Computed properties of Ag2CuSiS2Se2 (C2)

This crystal was modelled from Ag2HgSiS2Se2 (C2) by replacing Hg by Cu.

The geometry is from r2SCAN (VASP, 500 eV cutoff) under symmetry constraints. Single-point runs followed with the hybrid HSE06 (VASP). Values from PBEsol (VASP) and the machine-learned potential PET-MAD-S 1.6 follow a separate relaxation.

Computing times, on virtual CPUs of a shared Intel Xeon server
Method | k-points | One run
r2SCAN (VASP) | 8×8×8 | not given
r2SCAN (GPAW) | 8×8×8 | 6.6 min on 8 CPUs
PBEsol (VASP) | 8×8×8 | not given
HSE06 (VASP) | 8×8×8 | not given
PET-MAD-S 1.6 | n/a | under 1 s on 1 CPU
One run is the wall time to compute the 8-atom cell from scratch, at fixed geometry with those k-points, plus any analysis of its bands, orbitals and charges, which differs between methods. HSE06 (VASP) takes its exact exchange from every second k-point along each axis.

The formation energy's elemental references include the S8 molecule. HSE06 tends to make a metal's bands too wide and its moments too large, so a GGA is often nearer to measurement. The density of states is a broadened average over interpolated bands, and can be 20% or more from the value at the Fermi level itself.

Monoclinic, C2 (No. 5), with a = 13.076 Å, b = 5.376 Å, c = 5.389 Å, β = 114.3°
Si 2b (0, 0.016, 1/2)
S 4c (0.1003, 0.244, 0.362)
Se 4c (0.3877, 0.267, 0.148)
Ag 4c (0.2504, 0.008, 0.293)
Cu 2a (0, 0.496, 0)

Property | r2SCAN | HSE06 | PBEsol | PET-MAD-S 1.6
Formation energy (eV/atom) | −0.345 | n/a | −0.267 | −0.356
Volume per atom (Å³) | 21.58 | n/a | 20.95 | 21.62
Bulk modulus (GPa) | n/a | n/a | n/a | 60
Density of states at E_F (states/eV per atom) | 0.68 | 0.56 | 0.64 | n/a

It has no band gap in r2SCAN, and the states at the Fermi level are mainly Se p, Cu d, Ag d and S p. It has none in HSE06 either.

At 0 K, PET-MAD-S 1.6 finds no imaginary vibration in a supercell of 64 atoms.